Crystal record: NbMo2Al8 (C2/m)

The starting structure is that of Mo3Al8 (C2/m), with 1/3 of the Mo replaced by Nb in one ordered arrangement.

r2SCAN: meta-GGA DFT (our DFT code), gave the structure
HSE06: hybrid DFT (our DFT code), at the r2SCAN geometry
PBEsol: plane-wave DFT (our DFT code), relaxed for itself
SevenNet-0: machine-learned potential, relaxed for itself

Computing times, on virtual CPUs of a shared AMD EPYC server
Method | k-points | One run
r2SCAN (our DFT code) | 10×10×4 | 80 s on 1 CPU
r2SCAN (VASP) | 10×10×4 | not given
PBEsol (our DFT code) | 10×10×4 | 53 s on 1 CPU
r2SCAN+D3(BJ)-ATM+SOC (our DFT code) | 10×10×4 | 95 s on 2 CPUs
MVS (VASP) | 10×10×4 | not given
HSE12s (our DFT code) | 10×10×4 | 82 s on 8 CPUs
HSE06 (our DFT code) | 10×10×4 | 96 s on 8 CPUs
SevenNet-0 | n/a | under 1 s on 1 CPU
One run is the wall time to compute the 11-atom cell from scratch, at fixed geometry with those k-points, plus any analysis of its bands, orbitals and charges, which differs between methods.

HSE06 tends to make a metal's bands too wide and its moments too large, so a GGA is often nearer to measurement. The density of states is a broadened average over interpolated bands, and can be 20% or more from the value at the Fermi level itself.

Monoclinic, C2/m (No. 12), with a = 9.278 Å, b = 3.681 Å, c = 10.011 Å, β = 101.4°
Al 4i (0.729, 0, 0.0911), 4i (0.458, 0, 0.1829), 4i (0.188, 0, 0.2757), 4i (0.368, 0, 0.5424)
Nb 2a (0, 0, 0)
Mo 4i (0.092, 0, 0.6515)

At 0 K, PBEsol finds no imaginary vibration at the zone centre.

Property | r2SCAN | HSE06 | PBEsol | SevenNet-0
Formation energy (eV/atom) | −0.380 | n/a | −0.331 | −0.385
Volume per atom (Å³) | 15.23 | n/a | 15.15 | 15.52
Bulk modulus (GPa) | n/a | n/a | 143 | 150
Density of states within 0.4 eV of E_F (states/eV per atom) | 0.35 | 0.29 | 0.39 | n/a
Shear modulus (GPa) | n/a | n/a | 97 | 28
Debye temperature from elasticity (K) | n/a | n/a | 587 | 325
Highest phonon at Γ (cm⁻¹) | n/a | n/a | 383 | 289

It has no band gap in r2SCAN, and the states at the Fermi level are mainly Mo d and Nb d. It has none in HSE12s or HSE06 either.